Relaxed structures: Ga3Al2AsSb4

A uniaxial stress strained Ga3Al2AsSb4 along [0001]. Positive strain is tensile. Indices refer to the conventional cell of the ordered crystal (R3m). The atoms and the rest of the lattice relaxed, so that the only stress is the imposed one.

Ga3Al2AsSb4 (R3m), relaxed in r2SCAN:
{"group": "R3m", "cell": {"a": 4.29, "c": 52.53}, "sites": [["Al", "3a", 0, 0, 0.8015], ["Al", "3a", 0, 0, 0.9985], ["As", "3a", 0, 0, 0.2498], ["Ga", "3a", 0, 0, 0.2031], ["Ga", "3a", 0, 0, 0.4001], ["Ga", "3a", 0, 0, 0.597], ["Sb", "3a", 0, 0, 0.0494], ["Sb", "3a", 0, 0, 0.4506], ["Sb", "3a", 0, 0, 0.6477], ["Sb", "3a", 0, 0, 0.8523]]}

Ga3Al2AsSb4 (R3m), relaxed in PBEsol:
{"group": "R3m", "cell": {"a": 4.276, "c": 52.381}, "sites": [["Al", "3a", 0, 0, 0.8016], ["Al", "3a", 0, 0, 0.9985], ["As", "3a", 0, 0, 0.25], ["Ga", "3a", 0, 0, 0.2032], ["Ga", "3a", 0, 0, 0.4001], ["Ga", "3a", 0, 0, 0.5968], ["Sb", "3a", 0, 0, 0.0494], ["Sb", "3a", 0, 0, 0.4505], ["Sb", "3a", 0, 0, 0.6475], ["Sb", "3a", 0, 0, 0.8524]]}

Ga3Al2AsSb4 (R3m), relaxed in HSE06:
{"group": "R3m", "cell": {"a": 4.29, "c": 52.553}, "sites": [["Al", "3a", 0, 0, 0.8014], ["Al", "3a", 0, 0, 0.9986], ["As", "3a", 0, 0, 0.2498], ["Ga", "3a", 0, 0, 0.2029], ["Ga", "3a", 0, 0, 0.4001], ["Ga", "3a", 0, 0, 0.5971], ["Sb", "3a", 0, 0, 0.0494], ["Sb", "3a", 0, 0, 0.4506], ["Sb", "3a", 0, 0, 0.6478], ["Sb", "3a", 0, 0, 0.8522]]}

Ga3Al2AsSb4 (R3m), -0.8% uniaxial strain along [0001], relaxed in r2SCAN:
{"group": "R3m", "cell": {"a": 4.297, "c": 52.11}, "sites": [["Al", "3a", 0, 0, 0.8014], ["Al", "3a", 0, 0, 0.9984], ["As", "3a", 0, 0, 0.25], ["Ga", "3a", 0, 0, 0.203], ["Ga", "3a", 0, 0, 0.4], ["Ga", "3a", 0, 0, 0.5969], ["Sb", "3a", 0, 0, 0.0495], ["Sb", "3a", 0, 0, 0.4507], ["Sb", "3a", 0, 0, 0.6478], ["Sb", "3a", 0, 0, 0.8524]]}

Ga3Al2AsSb4 (R3m), -0.8% uniaxial strain along [0001], relaxed in PBEsol:
{"group": "R3m", "cell": {"a": 4.283, "c": 51.962}, "sites": [["Al", "3a", 0, 0, 0.8015], ["Al", "3a", 0, 0, 0.9984], ["As", "3a", 0, 0, 0.2501], ["Ga", "3a", 0, 0, 0.2031], ["Ga", "3a", 0, 0, 0.4], ["Ga", "3a", 0, 0, 0.5967], ["Sb", "3a", 0, 0, 0.0495], ["Sb", "3a", 0, 0, 0.4506], ["Sb", "3a", 0, 0, 0.6477], ["Sb", "3a", 0, 0, 0.8525]]}

Ga3Al2AsSb4 (R3m), -0.8% uniaxial strain along [0001], relaxed in HSE06:
{"group": "R3m", "cell": {"a": 4.297, "c": 52.133}, "sites": [["Al", "3a", 0, 0, 0.0015], ["Al", "3a", 0, 0, 0.1987], ["As", "3a", 0, 0, 0.7501], ["Ga", "3a", 0, 0, 0.403], ["Ga", "3a", 0, 0, 0.6], ["Ga", "3a", 0, 0, 0.7972], ["Sb", "3a", 0, 0, 0.1477], ["Sb", "3a", 0, 0, 0.3521], ["Sb", "3a", 0, 0, 0.5493], ["Sb", "3a", 0, 0, 0.9505]]}

Ga3Al2AsSb4 (R3m), -1.6% uniaxial strain along [0001], relaxed in r2SCAN:
{"group": "R3m", "cell": {"a": 4.305, "c": 51.689}, "sites": [["Al", "3a", 0, 0, 0.8013], ["Al", "3a", 0, 0, 0.9983], ["As", "3a", 0, 0, 0.2501], ["Ga", "3a", 0, 0, 0.2029], ["Ga", "3a", 0, 0, 0.3999], ["Ga", "3a", 0, 0, 0.5968], ["Sb", "3a", 0, 0, 0.0496], ["Sb", "3a", 0, 0, 0.4508], ["Sb", "3a", 0, 0, 0.6479], ["Sb", "3a", 0, 0, 0.8525]]}

Ga3Al2AsSb4 (R3m), -1.6% uniaxial strain along [0001], relaxed in PBEsol:
{"group": "R3m", "cell": {"a": 4.291, "c": 51.543}, "sites": [["Al", "3a", 0, 0, 0.8014], ["Al", "3a", 0, 0, 0.9983], ["As", "3a", 0, 0, 0.2502], ["Ga", "3a", 0, 0, 0.2029], ["Ga", "3a", 0, 0, 0.3999], ["Ga", "3a", 0, 0, 0.5966], ["Sb", "3a", 0, 0, 0.0496], ["Sb", "3a", 0, 0, 0.4507], ["Sb", "3a", 0, 0, 0.6478], ["Sb", "3a", 0, 0, 0.8526]]}

Ga3Al2AsSb4 (R3m), -1.6% uniaxial strain along [0001], relaxed in HSE06:
{"group": "R3m", "cell": {"a": 4.304, "c": 51.712}, "sites": [["Al", "3a", 0, 0, 0.8012], ["Al", "3a", 0, 0, 0.9984], ["As", "3a", 0, 0, 0.2501], ["Ga", "3a", 0, 0, 0.2027], ["Ga", "3a", 0, 0, 0.3999], ["Ga", "3a", 0, 0, 0.5969], ["Sb", "3a", 0, 0, 0.0496], ["Sb", "3a", 0, 0, 0.4508], ["Sb", "3a", 0, 0, 0.648], ["Sb", "3a", 0, 0, 0.8524]]}

Ga3Al2AsSb4 (R3m), -2.4% uniaxial strain along [0001], relaxed in r2SCAN:
{"group": "R3m", "cell": {"a": 4.312, "c": 51.269}, "sites": [["Al", "3a", 0, 0, 0.0018], ["Al", "3a", 0, 0, 0.1988], ["As", "3a", 0, 0, 0.7498], ["Ga", "3a", 0, 0, 0.4033], ["Ga", "3a", 0, 0, 0.6002], ["Ga", "3a", 0, 0, 0.7972], ["Sb", "3a", 0, 0, 0.1474], ["Sb", "3a", 0, 0, 0.352], ["Sb", "3a", 0, 0, 0.5491], ["Sb", "3a", 0, 0, 0.9503]]}

Ga3Al2AsSb4 (R3m), -2.4% uniaxial strain along [0001], relaxed in PBEsol:
{"group": "R3m", "cell": {"a": 4.3, "c": 51.124}, "sites": [["Al", "3a", 0, 0, 0.0019], ["Al", "3a", 0, 0, 0.1988], ["As", "3a", 0, 0, 0.7496], ["Ga", "3a", 0, 0, 0.4035], ["Ga", "3a", 0, 0, 0.6002], ["Ga", "3a", 0, 0, 0.7972], ["Sb", "3a", 0, 0, 0.1473], ["Sb", "3a", 0, 0, 0.3521], ["Sb", "3a", 0, 0, 0.5491], ["Sb", "3a", 0, 0, 0.9503]]}

Ga3Al2AsSb4 (R3m), -2.4% uniaxial strain along [0001], relaxed in HSE06:
{"group": "R3m", "cell": {"a": 4.312, "c": 51.292}, "sites": [["Al", "3a", 0, 0, 0.0017], ["Al", "3a", 0, 0, 0.1989], ["As", "3a", 0, 0, 0.7498], ["Ga", "3a", 0, 0, 0.4032], ["Ga", "3a", 0, 0, 0.6002], ["Ga", "3a", 0, 0, 0.7974], ["Sb", "3a", 0, 0, 0.1475], ["Sb", "3a", 0, 0, 0.3519], ["Sb", "3a", 0, 0, 0.5491], ["Sb", "3a", 0, 0, 0.9503]]}

Ga3Al2AsSb4 (R3m), -2.4% uniaxial strain along [0001], other dimensions held, relaxed in r2SCAN:
{"group": "R3m", "cell": {"a": 4.29, "c": 51.269}, "sites": [["Al", "3a", 0, 0, 0.8012], ["Al", "3a", 0, 0, 0.9982], ["As", "3a", 0, 0, 0.2502], ["Ga", "3a", 0, 0, 0.2028], ["Ga", "3a", 0, 0, 0.3998], ["Ga", "3a", 0, 0, 0.5967], ["Sb", "3a", 0, 0, 0.0496], ["Sb", "3a", 0, 0, 0.4508], ["Sb", "3a", 0, 0, 0.6479], ["Sb", "3a", 0, 0, 0.8526]]}

Ga3Al2AsSb4 (R3m), -2.4% uniaxial strain along [0001], other dimensions held, relaxed in PBEsol:
{"group": "R3m", "cell": {"a": 4.276, "c": 51.124}, "sites": [["Al", "3a", 0, 0, 0.8013], ["Al", "3a", 0, 0, 0.9982], ["As", "3a", 0, 0, 0.2503], ["Ga", "3a", 0, 0, 0.2029], ["Ga", "3a", 0, 0, 0.3998], ["Ga", "3a", 0, 0, 0.5965], ["Sb", "3a", 0, 0, 0.0496], ["Sb", "3a", 0, 0, 0.4508], ["Sb", "3a", 0, 0, 0.6478], ["Sb", "3a", 0, 0, 0.8526]]}

Ga3Al2AsSb4 (R3m), -2.4% uniaxial strain along [0001], other dimensions held, relaxed in HSE06:
{"group": "R3m", "cell": {"a": 4.29, "c": 51.292}, "sites": [["Al", "3a", 0, 0, 0.8012], ["Al", "3a", 0, 0, 0.9983], ["As", "3a", 0, 0, 0.2502], ["Ga", "3a", 0, 0, 0.2027], ["Ga", "3a", 0, 0, 0.3998], ["Ga", "3a", 0, 0, 0.5968], ["Sb", "3a", 0, 0, 0.0496], ["Sb", "3a", 0, 0, 0.4509], ["Sb", "3a", 0, 0, 0.6481], ["Sb", "3a", 0, 0, 0.8524]]}
